Relaxed structures from a DFT study of Er on Si's site in Si3N4 (P63/m)

They can include metastable forms, forms that only their symmetry keeps from distorting, and reference structures, such as a clean host or a free molecule. Many lattices were held, and may come from another functional.

A supercell with the defect (1 Er, 48 N and 35 Si atoms, charge -1), relaxed in r2SCAN:
84
Lattice="3.8027 -6.5864 5.8111 -7.6053 0 5.8111 -3.8027 -6.5864 -5.8111" pbc="T T T"
N -2.8 -8.746 -2.175
N -2.415 -4.58 -2.184
N -6.311 -6.46 -2.111
Si -4.047 -3.961 -2.078
N -1.234 -11.069 -1.077
Si -3.58 -9.296 -0.726
N -5.16 -8.564 -0.706
N -8.993 -6.815 -0.748
N -1.493 -6.745 -0.739
Si -6.213 -5.45 -0.705
Si -1.594 -5.026 -0.73
N -1.386 -1.947 -0.742
N -4.79 -4.469 -0.614
Er -0.383 -10.485 0.731
N -7.599 -8.775 0.709
N -2.717 -8.832 0.73
N 0.045 -8.445 0.748
Si -6.009 -8.108 0.737
Si -8.978 -7.725 0.727
Si -1.398 -7.642 0.735
N -2.392 -4.563 0.744
N -3.798 -2.188 0.733
Si -2.208 -1.497 0.723
N -6.207 -6.392 0.753
Si -3.99 -3.91 0.774
N -3.876 -10.997 2.16
Si -3.589 -9.295 2.185
N -5.169 -8.557 2.183
N -8.983 -6.812 2.205
N -1.515 -6.749 2.208
Si -6.208 -5.44 2.194
Si 1.396 -5.404 2.164
Si -9.151 -5.083 2.185
Si -1.584 -5.033 2.198
N -7.563 -4.389 2.227
N -4.803 -4.432 2.194
N 0.009 -4.37 2.188
Si -7.391 -2.678 2.182
Si 0.212 -2.653 2.179
N -1.375 -1.953 2.182
Si -2.53 -12.072 2.264
N -1.232 -11.085 2.533
Si -7.844 -10.513 3.544
N 1.269 -6.451 3.55
N -6.248 -11.217 3.628
N -2.804 -8.755 3.631
N -0.038 -8.827 3.644
Si -6.011 -8.112 3.646
Si 1.55 -8.148 3.597
Si -1.4 -7.749 3.623
N -6.192 -6.384 3.645
N -2.43 -4.589 3.641
Si -4.012 -3.911 3.619
N -6.584 -2.165 3.63
N -3.804 -2.217 3.605
Si -5.172 -1.166 3.623
N -7.606 -8.793 3.652
Si -8.991 -7.744 3.652
Si -2.217 -1.555 3.654
N -3.764 -10.979 5.037
Si 1.28 -5.485 4.994
N -4.832 -4.365 5.04
Si -5.352 -11.676 5.072
Si -3.592 -9.269 5.081
N -5.16 -8.542 5.09
N -1.429 -6.805 5.082
Si -6.212 -5.395 5.07
Si -1.633 -5.082 5.087
N -7.602 -4.367 5.091
N -0.065 -4.411 5.088
Si -7.4 -2.647 5.08
N -6.051 -11.289 6.534
N -2.78 -8.778 6.537
Si -5.971 -8.003 6.533
Si -1.388 -7.754 6.532
N 1.406 -6.353 6.534
N -6.067 -6.284 6.514
N -2.472 -4.643 6.523
Si -4.025 -3.897 6.484
N -6.596 -2.143 6.535
N -4.826 -4.375 7.902
N -5.158 -8.543 7.979
N -1.42 -6.803 7.979
Si -1.647 -5.082 7.98

A supercell with the defect (1 Er, 120 N and 89 Si atoms, charge -1), relaxed in r2SCAN:
210
Lattice="0 -13.1728 0 -11.408 -6.5864 0 0 0 -14.5277" pbc="T T T"
N -9.855 -17.878 -13.801
N -6.581 -15.369 -13.801
N -3.8 -15.354 -13.801
N -11.35 -15.004 -13.801
Si -9.759 -14.57 -13.801
Si -5.195 -14.337 -13.801
N -2.4 -12.934 -13.801
N -9.842 -12.844 -13.801
N -6.292 -11.237 -13.801
Si -7.839 -10.474 -13.801
Er -0.376 -10.461 -13.801
N -7.594 -8.769 -13.801
N -2.709 -8.831 -13.801
N -10.394 -8.729 -13.801
Si -6.003 -8.101 -13.801
Si -8.973 -7.722 -13.801
Si -1.395 -7.634 -13.801
N -6.187 -6.378 -13.801
N -2.407 -4.57 -13.801
Si -4.001 -3.9 -13.801
Si -2.209 -1.49 -13.801
Si -5.451 -11.67 -12.351
N -3.879 -10.994 -12.352
N -5.159 -8.552 -12.355
N -4.795 -4.429 -12.353
Si -9.153 -18.26 -12.339
Si -7.392 -15.851 -12.342
N -8.956 -15.111 -12.35
N -5.235 -13.391 -12.347
Si -2.525 -12.064 -12.265
Si -10.007 -11.97 -12.339
N -8.634 -10.926 -12.323
Si -3.581 -9.294 -12.345
Si -11.199 -9.235 -12.346
N -8.974 -6.814 -12.322
N -1.504 -6.744 -12.319
Si -6.204 -5.433 -12.345
Si -1.596 -5.028 -12.335
N -7.566 -4.39 -12.298
N 0.001 -4.367 -12.342
N -1.38 -1.95 -12.34
N -1.23 -11.068 -12
N -10.027 -17.793 -10.883
N -6.586 -15.353 -10.887
Si -9.828 -14.698 -10.911
Si -5.188 -14.336 -10.889
N -10.005 -12.962 -10.906
N -6.254 -11.222 -10.884
Si -7.815 -10.482 -10.876
N -10.388 -8.755 -10.885
N -7.585 -8.778 -10.868
N -2.803 -8.757 -10.887
N -0.014 -8.8 -10.89
Si -5.993 -8.107 -10.896
Si -8.972 -7.75 -10.881
Si -1.397 -7.744 -10.9
N -6.173 -6.387 -10.893
N -2.419 -4.583 -10.875
Si -4.02 -3.931 -10.889
N -3.826 -2.226 -10.894
Si -2.24 -1.558 -10.877
N -2.527 -13.043 -10.832
Si -0.237 -10.536 -10.797
Si -9.193 -18.245 -9.438
Si -7.4 -15.854 -9.444
N -8.984 -15.144 -9.45
N -5.23 -13.388 -9.436
Si -10.028 -12.026 -9.444
Si -2.428 -12.04 -9.424
Si -5.396 -11.664 -9.442
N -11.405 -10.984 -9.436
N -8.631 -10.997 -9.434
N -3.804 -10.986 -9.438
Si -11.198 -9.267 -9.439
Si -3.591 -9.271 -9.439
N -5.176 -8.57 -9.437
N -9.005 -6.798 -9.43
N -1.411 -6.798 -9.439
Si -6.225 -5.443 -9.439
Si -1.589 -5.072 -9.437
N -7.6 -4.399 -9.429
N -4.819 -4.433 -9.436
N -1.379 -1.989 -9.433
N -1.011 -11.043 -9.344
N -10.011 -17.789 -7.977
N -11.404 -15.381 -7.981
N -6.591 -15.359 -7.989
Si -9.814 -14.702 -7.993
Si -5.19 -14.338 -7.989
N -9.998 -12.977 -7.991
N -2.414 -12.99 -7.973
N -6.231 -11.211 -7.987
Si -7.816 -10.509 -7.986
Si -0.194 -10.515 -7.954
N -10.391 -8.767 -7.986
N -7.606 -8.794 -7.982
N -2.784 -8.768 -7.987
Si -6.014 -8.12 -7.989
Si -8.984 -7.751 -7.986
Si -1.378 -7.754 -7.99
N -6.194 -6.396 -7.988
N -2.426 -4.627 -7.985
Si -4.012 -3.926 -7.989
N -3.81 -2.21 -7.989
Si -2.218 -1.534 -7.985
Si -9.176 -18.25 -6.537
Si -7.394 -15.858 -6.537
N -8.976 -15.149 -6.537
N -5.22 -13.389 -6.537
Si -10.027 -12.03 -6.537
Si -2.422 -12.033 -6.537
Si -5.392 -11.664 -6.537
N -11.406 -10.988 -6.538
N -8.625 -11.011 -6.537
N -3.801 -10.987 -6.537
N -1.016 -11.019 -6.537
Si -11.2 -9.271 -6.537
Si -3.591 -9.27 -6.537
N -5.177 -8.569 -6.537
N -9.008 -6.802 -6.537
N -1.405 -6.803 -6.537
Si -6.217 -5.446 -6.537
Si -1.59 -5.08 -6.537
N -7.59 -4.402 -6.538
N -4.815 -4.429 -6.537
N -1.379 -1.989 -6.537
N -10.011 -17.789 -5.098
N -11.404 -15.381 -5.093
N -6.591 -15.359 -5.085
Si -9.814 -14.702 -5.082
Si -5.19 -14.338 -5.085
N -9.998 -12.977 -5.083
N -2.414 -12.99 -5.101
N -6.231 -11.211 -5.087
Si -7.816 -10.509 -5.089
Si -0.194 -10.515 -5.12
N -10.391 -8.767 -5.088
N -7.606 -8.794 -5.092
N -2.784 -8.768 -5.088
Si -6.014 -8.12 -5.085
Si -8.985 -7.751 -5.088
Si -1.378 -7.754 -5.084
N -6.194 -6.396 -5.086
N -2.426 -4.627 -5.089
Si -4.012 -3.926 -5.086
N -3.81 -2.21 -5.085
Si -2.218 -1.534 -5.09
Si -2.428 -12.04 -3.651
N -1.012 -11.043 -3.73
Si -9.193 -18.245 -3.636
Si -7.4 -15.854 -3.63
N -8.984 -15.144 -3.625
N -5.23 -13.388 -3.639
Si -10.028 -12.026 -3.631
Si -5.396 -11.664 -3.633
N -11.405 -10.984 -3.639
N -8.631 -10.997 -3.641
N -3.804 -10.986 -3.636
Si -11.199 -9.267 -3.635
Si -3.591 -9.271 -3.635
N -5.176 -8.57 -3.637
N -9.006 -6.798 -3.644
N -1.411 -6.798 -3.635
Si -6.225 -5.443 -3.635
Si -1.589 -5.072 -3.637
N -7.6 -4.399 -3.646
N -4.819 -4.433 -3.639
N -1.379 -1.989 -3.641
Si -0.238 -10.536 -2.277
N -10.027 -17.793 -2.191
N -6.586 -15.354 -2.188
Si -9.828 -14.698 -2.164
Si -5.188 -14.336 -2.185
N -10.005 -12.962 -2.169
N -2.527 -13.043 -2.243
N -6.254 -11.222 -2.191
Si -7.815 -10.482 -2.198
N -10.388 -8.755 -2.19
N -7.585 -8.778 -2.206
N -2.803 -8.757 -2.187
N -0.015 -8.8 -2.184
Si -5.993 -8.107 -2.178
Si -8.972 -7.75 -2.193
Si -1.397 -7.744 -2.175
N -6.173 -6.387 -2.182
N -2.419 -4.583 -2.199
Si -4.02 -3.931 -2.185
N -3.826 -2.226 -2.181
Si -2.24 -1.557 -2.198
N -1.23 -11.068 -1.074
Si -2.525 -12.064 -0.81
N -8.634 -10.926 -0.751
N -8.974 -6.814 -0.753
N -1.504 -6.744 -0.756
N -7.566 -4.39 -0.777
Si -9.153 -18.26 -0.736
Si -7.392 -15.851 -0.733
N -8.956 -15.111 -0.725
N -5.235 -13.391 -0.728
Si -10.007 -11.97 -0.736
Si -5.451 -11.67 -0.724
N -3.879 -10.994 -0.722
Si -3.581 -9.294 -0.73
Si -11.199 -9.235 -0.729
N -5.159 -8.552 -0.719
Si -6.204 -5.433 -0.73
Si -1.596 -5.028 -0.739
N -4.795 -4.429 -0.722
N 0.001 -4.367 -0.733
N -1.38 -1.95 -0.734

A supercell with the defect (1 Er, 48 N and 35 Si atoms, charge -1), relaxed in HSE06:
84
Lattice="3.7991 -6.5802 5.8041 -7.5982 0 5.8041 -3.7991 -6.5802 -5.8041" pbc="T T T"
N -2.795 -8.746 -2.173
N -2.413 -4.585 -2.182
N -6.304 -6.467 -2.109
Si -4.045 -3.968 -2.075
N -1.235 -11.068 -1.075
Si -3.572 -9.299 -0.725
N -5.151 -8.568 -0.706
N -8.982 -6.817 -0.747
N -1.489 -6.747 -0.739
Si -6.207 -5.457 -0.706
Si -1.592 -5.029 -0.73
N -1.382 -1.957 -0.742
N -4.786 -4.476 -0.613
Er -0.385 -10.483 0.73
N -7.59 -8.777 0.708
N -2.71 -8.833 0.729
N 0.048 -8.448 0.747
Si -6.001 -8.113 0.735
Si -8.967 -7.726 0.726
Si -1.393 -7.643 0.733
N -2.389 -4.568 0.742
N -3.793 -2.197 0.731
Si -2.204 -1.508 0.722
N -6.2 -6.397 0.751
Si -3.987 -3.916 0.773
N -3.872 -10.996 2.157
Si -3.581 -9.297 2.183
N -5.161 -8.56 2.18
N -8.972 -6.814 2.201
N -1.511 -6.75 2.204
Si -6.203 -5.447 2.19
Si 1.395 -5.41 2.163
Si -9.141 -5.086 2.182
Si -1.582 -5.036 2.195
N -7.555 -4.395 2.224
N -4.799 -4.439 2.191
N 0.01 -4.376 2.185
Si -7.38 -2.685 2.18
Si 0.216 -2.661 2.176
N -1.371 -1.963 2.179
Si -2.53 -12.073 2.261
N -1.232 -11.085 2.528
Si -7.838 -10.513 3.539
N 1.268 -6.458 3.546
N -6.242 -11.216 3.623
N -7.597 -8.795 3.647
N -2.798 -8.755 3.627
N -0.037 -8.83 3.639
Si 1.551 -8.154 3.592
Si -6.003 -8.117 3.641
Si -1.394 -7.75 3.618
Si -8.979 -7.746 3.648
N -6.186 -6.39 3.64
N -2.428 -4.594 3.636
Si -4.009 -3.917 3.614
N -6.575 -2.172 3.625
N -3.798 -2.225 3.6
Si -2.213 -1.567 3.649
Si -5.163 -1.173 3.618
N -3.759 -10.979 5.03
Si 1.277 -5.493 4.988
N -4.828 -4.372 5.034
Si -5.346 -11.673 5.066
Si -3.585 -9.27 5.075
N -5.151 -8.544 5.083
N -1.424 -6.807 5.076
Si -6.206 -5.401 5.063
Si -1.63 -5.086 5.081
N -7.593 -4.372 5.084
N -0.063 -4.417 5.082
Si -7.39 -2.655 5.073
N -6.047 -11.287 6.526
N -2.774 -8.779 6.529
Si -5.962 -8.005 6.525
Si -1.383 -7.755 6.523
N 1.404 -6.36 6.526
N -6.06 -6.288 6.506
N -2.47 -4.648 6.515
Si -4.022 -3.902 6.475
N -6.586 -2.15 6.527
N -4.822 -4.381 7.892
N -5.15 -8.545 7.97
N -1.416 -6.805 7.968
Si -1.645 -5.085 7.97

A supercell with the defect (1 Er, 48 N and 35 Si atoms, charge -1), relaxed in PBEsol:
84
Lattice="3.8129 -6.6042 5.8211 -7.6259 0 5.8211 -3.8129 -6.6042 -5.8211" pbc="T T T"
N -2.795 -8.774 -2.18
N -2.427 -4.592 -2.188
N -6.333 -6.501 -2.115
Si -4.068 -3.981 -2.081
N -1.255 -11.104 -1.08
Si -3.572 -9.337 -0.728
N -5.161 -8.606 -0.707
N -9.014 -6.829 -0.748
N -1.491 -6.763 -0.74
Si -6.236 -5.484 -0.709
Si -1.6 -5.037 -0.731
N -1.379 -1.972 -0.744
N -4.811 -4.496 -0.614
Er -0.407 -10.522 0.732
N -2.707 -8.869 0.732
N -7.618 -8.807 0.709
Si -6.018 -8.151 0.737
Si -8.993 -7.744 0.728
Si -1.392 -7.667 0.736
N -2.402 -4.575 0.745
N -3.805 -2.205 0.734
Si -2.206 -1.523 0.724
N 0.049 -8.49 0.752
N -6.228 -6.429 0.753
Si -4.01 -3.928 0.776
N -3.888 -11.037 2.16
Si -3.582 -9.335 2.189
N -5.172 -8.597 2.186
N -9.003 -6.827 2.207
N -1.515 -6.768 2.21
Si -6.234 -5.475 2.196
Si 1.397 -5.438 2.171
Si -9.182 -5.092 2.187
Si -1.589 -5.045 2.201
N -4.827 -4.457 2.196
N -7.585 -4.411 2.231
N 0.013 -4.393 2.194
Si -7.395 -2.696 2.186
Si 0.229 -2.673 2.182
N -1.368 -1.978 2.185
Si -2.549 -12.128 2.267
N -1.252 -11.123 2.537
Si -7.876 -10.546 3.55
N -6.273 -11.248 3.634
N -2.798 -8.784 3.637
Si 1.562 -8.196 3.603
Si -1.39 -7.771 3.627
N 1.267 -6.493 3.555
N -2.442 -4.603 3.646
Si -4.034 -3.93 3.623
N -6.587 -2.178 3.636
N -3.811 -2.234 3.61
Si -5.173 -1.168 3.63
N -0.036 -8.863 3.652
N -7.623 -8.825 3.659
Si -6.02 -8.155 3.651
Si -9.004 -7.765 3.659
N -6.213 -6.423 3.651
Si -2.215 -1.585 3.66
N -3.774 -11.019 5.043
Si 1.272 -5.523 5.003
N -4.858 -4.387 5.047
Si -5.373 -11.702 5.081
Si -3.587 -9.305 5.089
N -5.163 -8.582 5.098
N -1.425 -6.823 5.09
Si -6.236 -5.429 5.078
Si -1.642 -5.096 5.096
N -7.62 -4.388 5.101
N -0.066 -4.434 5.099
Si -7.404 -2.666 5.088
N -6.085 -11.311 6.545
N -2.773 -8.81 6.548
Si -5.979 -8.048 6.545
Si -1.381 -7.776 6.543
N 1.409 -6.391 6.545
N -6.081 -6.321 6.526
N -2.488 -4.659 6.534
Si -4.048 -3.913 6.492
N -6.6 -2.156 6.546
N -4.849 -4.395 7.915
N -5.16 -8.583 7.993
N -1.416 -6.82 7.992
Si -1.657 -5.094 7.993
